Relaxed structures: KCrS2

In KCrS2, one Cr atom in 7 was replaced by Mg, Ti or Sn. All runs used one cell of 28 atoms, in which the atoms and the lattice relaxed.

Mg substituting for Cr in KCrS2 (R3m), 1 in 7, spin-polarized, relaxed in r2SCAN:
{"group": "R3", "cell": {"a": 9.631, "c": 21.644}, "sites": [["Cr", "9b", 0.0477, 0.239, 0.4983], ["Cr", "9b", 0.1422, 0.7148, 0.8312], ["K", "3a", 0, 0, 0.9987], ["K", "9b", 0.0474, 0.2356, 0.6673], ["K", "9b", 0.1494, 0.7167, 0.9992], ["Mg", "3a", 0, 0, 0.8313], ["S", "3a", 0, 0, 0.2222], ["S", "3a", 0, 0, 0.4408], ["S", "9b", 0.0459, 0.2373, 0.1061], ["S", "9b", 0.0504, 0.2519, 0.8934], ["S", "9b", 0.1331, 0.7177, 0.4368], ["S", "9b", 0.1413, 0.7122, 0.2239]]}

Mg substituting for Cr in KCrS2 (R3m), 1 in 7, spin-polarized, relaxed in PBEsol:
{"group": "R3", "cell": {"a": 9.532, "c": 21.248}, "sites": [["Cr", "9b", 0.0484, 0.8087, 0.8357], ["Cr", "9b", 0.1418, 0.4273, 0.1686], ["K", "3a", 0, 0, 0.0012], ["K", "9b", 0.05, 0.8169, 0.6673], ["K", "9b", 0.1456, 0.431, 0.999], ["Mg", "3a", 0, 0, 0.1684], ["S", "3a", 0, 0, 0.5577], ["S", "3a", 0, 0, 0.7793], ["S", "9b", 0.046, 0.8085, 0.4436], ["S", "9b", 0.0517, 0.7984, 0.2298], ["S", "9b", 0.13, 0.4123, 0.7734], ["S", "9b", 0.1426, 0.4293, 0.5599]]}

Ti substituting for Cr in KCrS2 (R3m), 1 in 7, spin-polarized, relaxed in r2SCAN:
{"group": "R3", "cell": {"a": 9.646, "c": 21.549}, "sites": [["Cr", "9b", 0.0471, 0.2374, 0.4982], ["Cr", "9b", 0.1431, 0.7139, 0.8313], ["K", "3a", 0, 0, 0.0011], ["K", "9b", 0.0477, 0.2378, 0.6664], ["K", "9b", 0.1454, 0.7153, 0.9996], ["S", "3a", 0, 0, 0.2235], ["S", "3a", 0, 0, 0.4398], ["S", "9b", 0.0475, 0.2383, 0.106], ["S", "9b", 0.0486, 0.2422, 0.8922], ["S", "9b", 0.1396, 0.7154, 0.4376], ["S", "9b", 0.1425, 0.714, 0.2241], ["Ti", "3a", 0, 0, 0.8307]]}

Sn substituting for Cr in KCrS2 (R3m), 1 in 7, spin-polarized, relaxed in r2SCAN:
{"group": "R3", "cell": {"a": 9.754, "c": 21.525}, "sites": [["Cr", "9b", 0.0441, 0.2339, 0.4984], ["Cr", "9b", 0.144, 0.7116, 0.8309], ["K", "3a", 0, 0, 0.9992], ["K", "9b", 0.0481, 0.2359, 0.6675], ["K", "9b", 0.1494, 0.7156, 0.999], ["S", "3a", 0, 0, 0.222], ["S", "3a", 0, 0, 0.4404], ["S", "9b", 0.0467, 0.2374, 0.1055], ["S", "9b", 0.0521, 0.2595, 0.8931], ["S", "9b", 0.1293, 0.7191, 0.4374], ["S", "9b", 0.1417, 0.7123, 0.2241], ["Sn", "3a", 0, 0, 0.8323]]}

Sn substituting for Cr in KCrS2 (R3m), 1 in 7, spin-polarized, relaxed in PBEsol:
{"group": "R3", "cell": {"a": 9.647, "c": 21.171}, "sites": [["Cr", "9b", 0.0442, 0.2338, 0.4982], ["Cr", "9b", 0.1441, 0.7118, 0.8307], ["K", "3a", 0, 0, 0.9997], ["K", "9b", 0.0484, 0.236, 0.6679], ["K", "9b", 0.1498, 0.7158, 0.999], ["S", "3a", 0, 0, 0.2212], ["S", "3a", 0, 0, 0.4411], ["S", "9b", 0.0469, 0.2375, 0.1061], ["S", "9b", 0.0525, 0.2619, 0.8924], ["S", "9b", 0.1276, 0.7198, 0.4381], ["S", "9b", 0.1418, 0.7125, 0.2234], ["Sn", "3a", 0, 0, 0.8324]]}
